AgScInAl (Pmmm)

AgScInAl was modelled from MgScInAl (Pmmm) by replacing Mg by Ag.

Structure relaxed by r2SCAN in the program VASP. Also run on that structure: the hybrid HSE06 (VASP) and RPA@r2SCAN (VASP). Relaxed separately: PBEsol (Quantum ESPRESSO).

Computing times, on virtual CPUs of a shared AMD EPYC server
Method | k-points | One run
r2SCAN (VASP) | 8×8×8 | not given
r2SCAN (GPAW) | 8×8×8 | 2.4 min on 6 CPUs
PBEsol (Quantum ESPRESSO) | 8×8×8 | not given
r2SCAN+SOC (VASP) | 8×8×8 | not given
SCAN+rVV10 (VASP) | 8×8×8 | not given
HSE06 (VASP) | 8×8×8 | not given
RPA@r2SCAN (VASP) | n/a | not given
One run is the wall time to compute the 4-atom cell from scratch, at fixed geometry with those k-points, plus any analysis of its bands, orbitals and charges, which differs between methods. HSE06 (VASP) takes its exact exchange from every second k-point along each axis. The RPA's time for a cell covers about twenty starts of its program, on the primitive cell and several k-meshes, which count as one run.

The RPA's numerical error is about 5 meV per atom in a crystal with a clear gap and 15 in one without, or at times three times that, so it doesn't resolve smaller differences. The Fermi velocity is from interpolated bands, which at times puts it 10 to 20% too low. HSE06 tends to make a metal's bands too wide and its moments too large, so a GGA is often nearer to measurement. The density of states is a broadened average over interpolated bands, and can be 20% or more from the value at the Fermi level itself.

data_AgScInAl
_symmetry_space_group_name_H-M 'Pmmm'
_symmetry_Int_Tables_number 47
_cell_length_a 4.244
_cell_length_b 4.248
_cell_length_c 4.293
_cell_angle_alpha 90
_cell_angle_beta 90
_cell_angle_gamma 90
loop_
_atom_site_label
_atom_site_fract_x
_atom_site_fract_y
_atom_site_fract_z
Ag1 0.5 0 0.5
Al1 0.5 0.5 0
Sc1 0 0 0
In1 0 0.5 0.5

Formation energy (eV/atom): r2SCAN gives −0.333, PBEsol gives −0.347, RPA@r2SCAN gives −0.294
Volume per atom (Å³): r2SCAN gives 19.34, PBEsol gives 18.81
Density of states at E_F (states/eV per atom): r2SCAN gives 0.49, HSE06 gives 0.40, PBEsol gives 0.53
Mean Fermi velocity (10⁵ m/s): r2SCAN gives 6.6, HSE06 gives 8.3, PBEsol gives 6.2

It has no band gap in r2SCAN. It has none in HSE06 either.

At 0 K, the machine-learned potential PET-OMAD-S finds no imaginary vibration in a supercell of 32 atoms.